MgNb2O6 (P21/c)

This crystal was built from MgNb2O6 (Pbcn) by rearranging the Mg and Nb atoms into a pattern of space group P21/c.

Method
We optimised the atoms and lattice with plane-wave PBEsol in VASP, keeping the symmetry. We then ran the hybrid HSE06@PBE (GPAW) on the result. For comparison we relaxed it with the machine-learned potential SevenNet-0+D3(BJ).

Computing times, on virtual CPUs of a shared server
Method | k-points | One run
PBEsol (VASP) | 2×4×5 | not given
HSE06@PBE (GPAW) | 1×2×3 | 5.5 min on 16 CPUs
SevenNet-0+D3(BJ) | n/a | under 1 s on 1 CPU
One run is the wall time to compute the 36-atom cell from scratch, at fixed geometry with those k-points, plus any analysis of its bands, orbitals and charges, which differs between methods.

Structure
The crystal is monoclinic, P21/c (No. 14), with a = 5.687 Å, b = 5.067 Å, c = 15.034 Å, β = 110.5°. Its sites are O 4e (0.186, 0.928, 0.0738), 4e (0.475, 0.404, 0.0883), 4e (0.280, 0.419, 0.4113), 4e (0.046, 0.918, 0.4254), 4e (0.635, 0.090, 0.2397), 4e (0.135, 0.075, 0.2577); Mg 4e (0.501, 0.247, 0.3345); Nb 4e (0.173, 0.725, 0.3253), 4e (0.179, 0.247, 0.0092). Mg has 6 O at 2.00 to 2.18 Å; Nb has 6 O at 1.83 to 2.20 Å.

Stability
At 0 K, SevenNet-0+D3(BJ) finds no imaginary vibration in a supercell of 72 atoms. In PBEsol another ordering, of space group Pbcn, lies 37 meV/atom lower.

Properties
Band gap (eV): PBEsol gives 3.16, HSE06@PBE gives 5.18
Formation energy (eV/atom): PBEsol gives −2.816, SevenNet-0+D3(BJ) gives −2.663
Volume per atom (Å³): PBEsol gives 11.27, SevenNet-0+D3(BJ) gives 11.58
Bulk modulus (GPa): SevenNet-0+D3(BJ) gives 133
Harmonic-mean electron mass (m_e): PBEsol gives 2.656
Harmonic-mean hole mass (m_e): PBEsol gives 3.33

In PBEsol the gap is indirect; the valence edge is mainly O p; the conduction edge is mainly Nb d.